Relaxed structures: YPtAg2

One point defect at a time was put into YPtAg2: Pt-on-Y antisite; Ag vacancy. The perfect cell has 36 atoms. Its lattice was held, and the atoms relaxed.

A neutral Pt-on-Y antisite in YPtAg2 (I4/mmm), 36-atom cell, relaxed in r2SCAN:
{"group": "I4/mmm", "cell": {"a": 12.144, "c": 9.201}, "sites": [["Ag", "4d", 0, 0.5, 0.25], ["Ag", "16k", 0.1673, 0.3327, 0.25], ["Ag", "16n", 0, 0.1615, 0.2414], ["Pt", "2a", 0, 0, 0], ["Pt", "2b", 0, 0, 0.5], ["Pt", "8h", 0.1659, 0.1659, 0], ["Pt", "8j", 0, 0.3345, 0.5], ["Y", "8h", 0.1655, 0.1655, 0.5], ["Y", "8i", 0, 0.3307, 0]]}

A neutral Pt-on-Y antisite in YPtAg2 (I4/mmm), 36-atom cell, relaxed in PBEsol:
{"group": "I4/mmm", "cell": {"a": 12.059, "c": 9.024}, "sites": [["Ag", "4d", 0, 0.5, 0.25], ["Ag", "16k", 0.1673, 0.3327, 0.25], ["Ag", "16n", 0, 0.1617, 0.2422], ["Pt", "2a", 0, 0, 0], ["Pt", "2b", 0, 0, 0.5], ["Pt", "8h", 0.1657, 0.1657, 0], ["Pt", "8j", 0, 0.3341, 0.5], ["Y", "8h", 0.1655, 0.1655, 0.5], ["Y", "8i", 0, 0.3308, 0]]}

A neutral Ag vacancy in YPtAg2 (I4/mmm), 36-atom cell, relaxed in r2SCAN:
{"group": "I-4m2", "cell": {"a": 12.144, "c": 9.201}, "sites": [["Ag", "2a", 0, 0, 0], ["Ag", "8g", 0.1646, 0.1646, 0], ["Ag", "8g", 0.1675, 0.1675, 0.5], ["Ag", "8i", 0, 0.3323, 0.5006], ["Ag", "8i", 0, 0.3323, 0.0051], ["Pt", "2d", 0, 0.5, 0.75], ["Pt", "8h", 0.1668, 0.3332, 0.25], ["Pt", "8i", 0, 0.1693, 0.7489], ["Y", "2c", 0, 0.5, 0.25], ["Y", "8h", 0.1669, 0.3331, 0.75], ["Y", "8i", 0, 0.1606, 0.259]]}

A neutral Ag vacancy in YPtAg2 (I4/mmm), 36-atom cell, relaxed in PBEsol:
{"group": "I-4m2", "cell": {"a": 12.059, "c": 9.024}, "sites": [["Ag", "2c", 0, 0.5, 0.25], ["Ag", "8h", 0.1645, 0.3355, 0.25], ["Ag", "8h", 0.1678, 0.3322, 0.75], ["Ag", "8i", 0, 0.1675, 0.7504], ["Ag", "8i", 0, 0.1679, 0.2551], ["Pt", "2a", 0, 0, 0], ["Pt", "8g", 0.1668, 0.1668, 0.5], ["Pt", "8i", 0, 0.3306, 0.9988], ["Y", "2b", 0, 0, 0.5], ["Y", "8g", 0.1668, 0.1668, 0], ["Y", "8i", 0, 0.3397, 0.5093]]}
